Relaxed structures: LuIr3B2

In LuIr3B2, every Lu atom was replaced by La, Ce or Nd. Each began in the structure of LuIr3B2, and the atoms and the lattice relaxed within its symmetry.

CeIr3B2 (P6/mmm), spin-polarized, relaxed in PBEsol (VASP):
{"group": "P6/mmm", "cell": {"a": 5.456, "c": 3.115}, "sites": [["B", "2d", "1/3", "2/3", 0.5], ["Ce", "1b", 0, 0, 0.5], ["Ir", "3f", 0, 0.5, 0]]}

CeIr3B2 (P6/mmm), held on the lattice of LuIr3B2, spin-polarized, relaxed in PBEsol (VASP):
{"group": "P6/mmm", "cell": {"a": 5.392, "c": 3.103}, "sites": [["B", "2d", "1/3", "2/3", 0.5], ["Ce", "1b", 0, 0, 0.5], ["Ir", "3f", 0, 0.5, 0]]}
